Crystal record: TiNi2Si (Fm-3m)

This crystal was derived from NbNi2Sn (Fm-3m) by replacing Nb by Ti, then replacing Sn by Si.

r2SCAN: meta-GGA DFT (our DFT code), gave the structure
HSE06: hybrid DFT (our DFT code), relaxed for itself
PBEsol: plane-wave DFT (our DFT code), relaxed for itself
RPA@r2SCAN: random-phase approximation (VASP), at the r2SCAN geometry

Computing times, on virtual CPUs of a shared Intel Xeon server
Method | k-points | One run
r2SCAN (our DFT code) | 11×11×11 | 29 s on 1 CPU
PBEsol (our DFT code) | 11×11×11 | 11 s on 1 CPU
r2SCAN+rVV10 (our DFT code) | 11×11×11 | 16 s on 1 CPU
OFR2 (VASP) | 11×11×11 | not given
HSE06 (our DFT code) | 9×9×9 | 26 s on 4 CPUs
RPA@r2SCAN (VASP) | n/a | not given
One run is the wall time to compute the 4-atom cell from scratch, at fixed geometry with those k-points, plus any analysis of its bands, orbitals and charges, which differs between methods. The RPA's time for a cell covers about twenty starts of its program, on the primitive cell and several k-meshes, which count as one run.

The properties listed below are for a state with no moment on Ni. The RPA's numerical error is about 5 meV per atom in a crystal with a clear gap and 15 in one without, or at times three times that, so it doesn't resolve smaller differences. Its formation energies count from magnetic elements whose own energies can be 0.1 to 0.2 eV per atom off. HSE06 tends to make a metal's bands too wide and its moments too large, so a GGA is often nearer to measurement. The density of states is a broadened average over interpolated bands, and can be 20% or more from the value at the Fermi level itself.

The crystal is cubic (Fm-3m). Its primitive cell in extended XYZ format, in Å:
4
Lattice="0 2.8717 2.8717 2.8717 0 2.8717 2.8717 2.8717 0" pbc="T T T"
Ni 1.436 1.436 1.436
Ni 4.308 4.308 4.308
Ti 0 0 0
Si 2.872 2.872 2.872

Property | r2SCAN | HSE06 | PBEsol | RPA@r2SCAN
Formation energy (eV/atom) | −0.641 | −0.687 | −0.691 | −0.545
Volume per atom (Å³) | 11.84 | 11.83 | 11.75 | n/a
Bulk modulus (GPa) | n/a | 208 | 210 | n/a
Density of states at E_F (states/eV per atom) | 0.58 | 0.36 | 0.62 | n/a
Shear modulus (GPa) | n/a | 50 | 33 | n/a
Highest phonon at Γ (cm⁻¹) | 312 | 311 | 306 | n/a

It has no band gap in r2SCAN, and the states at the Fermi level are mainly Ni d and Ti d. It has none in HSE06 either.

At 0 K, r2SCAN finds no imaginary vibration at the zone centre, though the machine-learned potential MACE-MPA-0 finds it unstable, with imaginary vibration in a supercell of 32 atoms (down to 46i cm⁻¹).